Relaxed structures: Ti2Si3

One point defect at a time was put into Ti2Si3: Si vacancy (7-fold site); Ti vacancy. The perfect cell has 40 atoms. Its lattice was held, and the atoms relaxed.

Ti2Si3 (P63/mmc), relaxed in PBEsol:
{"group": "P6_3/mmc", "cell": {"a": 3.506, "c": 15.08}, "sites": [["Si", "2b", 0, 0, 0.25], ["Si", "4f", "1/3", "2/3", 0.0397], ["Ti", "4f", "1/3", "2/3", 0.645]]}

Ti2Si3 (P63/mmc), relaxed in r2SCAN+rVV10:
{"group": "P6_3/mmc", "cell": {"a": 3.567, "c": 14.9}, "sites": [["Si", "2b", 0, 0, 0.25], ["Si", "4f", "1/3", "2/3", 0.5388], ["Ti", "4f", "1/3", "2/3", 0.1463]]}

A neutral Si vacancy (7-fold site) in Ti2Si3 (P63/mmc), 40-atom cell, relaxed in r2SCAN:
{"group": "P3m1", "cell": {"a": 7.171, "c": 14.86}, "sites": [["Si", "1a", 0, 0, 0.9624], ["Si", "1b", "1/3", "2/3", 0.2503], ["Si", "1b", "1/3", "2/3", 0.7566], ["Si", "1c", "2/3", "1/3", 0.0382], ["Si", "1c", "2/3", "1/3", 0.4622], ["Si", "3d", 0.0056, 0.5028, 0.535], ["Si", "3d", 0.1521, 0.3041, 0.4667], ["Si", "3d", 0.1671, 0.3343, 0.0381], ["Si", "3d", 0.3273, 0.1637, 0.7464], ["Si", "3d", 0.3348, 0.1674, 0.2498], ["Si", "3d", 0.5006, 0.0013, 0.9606], ["Ti", "1a", 0, 0, 0.1464], ["Ti", "1a", 0, 0, 0.3525], ["Ti", "1c", "2/3", "1/3", 0.6454], ["Ti", "1c", "2/3", "1/3", 0.8498], ["Ti", "3d", 0.0006, 0.5003, 0.1466], ["Ti", "3d", 0.0036, 0.5018, 0.3543], ["Ti", "3d", 0.1645, 0.329, 0.8534], ["Ti", "3d", 0.1778, 0.3556, 0.6478]]}

A neutral Si vacancy (7-fold site) in Ti2Si3 (P63/mmc), 40-atom cell, relaxed in PBEsol:
{"group": "P3m1", "cell": {"a": 7.012, "c": 15.08}, "sites": [["Si", "1a", 0, 0, 0.9614], ["Si", "1b", "1/3", "2/3", 0.2505], ["Si", "1b", "1/3", "2/3", 0.7547], ["Si", "1c", "2/3", "1/3", 0.0392], ["Si", "1c", "2/3", "1/3", 0.4625], ["Si", "3d", 0.0078, 0.5039, 0.5358], ["Si", "3d", 0.1449, 0.2897, 0.4673], ["Si", "3d", 0.1671, 0.3342, 0.039], ["Si", "3d", 0.3271, 0.1636, 0.7475], ["Si", "3d", 0.3416, 0.1708, 0.2496], ["Si", "3d", 0.5006, 0.0012, 0.9592], ["Ti", "1a", 0, 0, 0.1454], ["Ti", "1a", 0, 0, 0.3478], ["Ti", "1c", "2/3", "1/3", 0.6436], ["Ti", "1c", "2/3", "1/3", 0.8519], ["Ti", "3d", 0.001, 0.5005, 0.1441], ["Ti", "3d", 0.0048, 0.5024, 0.3576], ["Ti", "3d", 0.1652, 0.3304, 0.8549], ["Ti", "3d", 0.175, 0.35, 0.6461]]}

A neutral Si vacancy (7-fold site) in Ti2Si3 (P63/mmc), 40-atom cell, relaxed in r2SCAN+rVV10:
{"group": "P3m1", "cell": {"a": 7.134, "c": 14.9}, "sites": [["Si", "1a", 0, 0, 0.9621], ["Si", "1b", "1/3", "2/3", 0.2505], ["Si", "1b", "1/3", "2/3", 0.7562], ["Si", "1c", "2/3", "1/3", 0.0383], ["Si", "1c", "2/3", "1/3", 0.4623], ["Si", "3d", 0.006, 0.503, 0.5351], ["Si", "3d", 0.1507, 0.3013, 0.4669], ["Si", "3d", 0.1671, 0.3342, 0.0383], ["Si", "3d", 0.3272, 0.1636, 0.7466], ["Si", "3d", 0.3359, 0.1679, 0.2497], ["Si", "3d", 0.5006, 0.0013, 0.9604], ["Ti", "1a", 0, 0, 0.1462], ["Ti", "1a", 0, 0, 0.3516], ["Ti", "1c", "2/3", "1/3", 0.6451], ["Ti", "1c", "2/3", "1/3", 0.8501], ["Ti", "3d", 0.0007, 0.5004, 0.1462], ["Ti", "3d", 0.0038, 0.5019, 0.3548], ["Ti", "3d", 0.1647, 0.3294, 0.8537], ["Ti", "3d", 0.1772, 0.3543, 0.6475]]}

A neutral Ti vacancy in Ti2Si3 (P63/mmc), 40-atom cell, relaxed in r2SCAN:
{"group": "P3m1", "cell": {"a": 7.171, "c": 14.86}, "sites": [["Si", "1a", 0, 0, 0.5334], ["Si", "1a", 0, 0, 0.9601], ["Si", "1b", "1/3", "2/3", 0.2535], ["Si", "1b", "1/3", "2/3", 0.7475], ["Si", "1c", "2/3", "1/3", 0.0405], ["Si", "1c", "2/3", "1/3", 0.4623], ["Si", "3d", 0.0039, 0.502, 0.5363], ["Si", "3d", 0.164, 0.3281, 0.458], ["Si", "3d", 0.1671, 0.3343, 0.039], ["Si", "3d", 0.3044, 0.1522, 0.2551], ["Si", "3d", 0.3357, 0.1678, 0.7501], ["Si", "3d", 0.5, 0.0001, 0.9626], ["Ti", "1a", 0, 0, 0.1411], ["Ti", "1c", "2/3", "1/3", 0.6463], ["Ti", "1c", "2/3", "1/3", 0.8538], ["Ti", "3d", 0.1643, 0.3285, 0.6463], ["Ti", "3d", 0.1676, 0.3352, 0.8524], ["Ti", "3d", 0.5005, 0.0011, 0.1504], ["Ti", "3d", 0.504, 0.0081, 0.3521]]}

A neutral Ti vacancy in Ti2Si3 (P63/mmc), 40-atom cell, relaxed in PBEsol:
{"group": "P3m1", "cell": {"a": 7.012, "c": 15.08}, "sites": [["Si", "1a", 0, 0, 0.5375], ["Si", "1a", 0, 0, 0.9604], ["Si", "1b", "1/3", "2/3", 0.2547], ["Si", "1b", "1/3", "2/3", 0.7486], ["Si", "1c", "2/3", "1/3", 0.0431], ["Si", "1c", "2/3", "1/3", 0.4614], ["Si", "3d", 0.0075, 0.5038, 0.5356], ["Si", "3d", 0.1606, 0.3212, 0.4541], ["Si", "3d", 0.1683, 0.3367, 0.0408], ["Si", "3d", 0.2939, 0.147, 0.2564], ["Si", "3d", 0.3369, 0.1684, 0.7498], ["Si", "3d", 0.5005, 0.0009, 0.9617], ["Ti", "1a", 0, 0, 0.1385], ["Ti", "1c", "2/3", "1/3", 0.6423], ["Ti", "1c", "2/3", "1/3", 0.8563], ["Ti", "3d", 0.1648, 0.3296, 0.6437], ["Ti", "3d", 0.1676, 0.3351, 0.8548], ["Ti", "3d", 0.5003, 0.0005, 0.1504], ["Ti", "3d", 0.5043, 0.0086, 0.3535]]}

A neutral Ti vacancy in Ti2Si3 (P63/mmc), 40-atom cell, relaxed in r2SCAN+rVV10:
{"group": "P3m1", "cell": {"a": 7.134, "c": 14.9}, "sites": [["Si", "1a", 0, 0, 0.534], ["Si", "1a", 0, 0, 0.9601], ["Si", "1b", "1/3", "2/3", 0.2537], ["Si", "1b", "1/3", "2/3", 0.7477], ["Si", "1c", "2/3", "1/3", 0.041], ["Si", "1c", "2/3", "1/3", 0.4621], ["Si", "3d", 0.0043, 0.5022, 0.5362], ["Si", "3d", 0.1635, 0.3271, 0.4574], ["Si", "3d", 0.1674, 0.3347, 0.0393], ["Si", "3d", 0.3023, 0.1511, 0.2554], ["Si", "3d", 0.336, 0.168, 0.7501], ["Si", "3d", 0.5001, 0.0003, 0.9624], ["Ti", "1a", 0, 0, 0.1405], ["Ti", "1c", "2/3", "1/3", 0.6455], ["Ti", "1c", "2/3", "1/3", 0.8543], ["Ti", "3d", 0.1643, 0.3286, 0.6458], ["Ti", "3d", 0.1676, 0.3352, 0.8528], ["Ti", "3d", 0.5005, 0.0009, 0.1504], ["Ti", "3d", 0.504, 0.008, 0.3524]]}
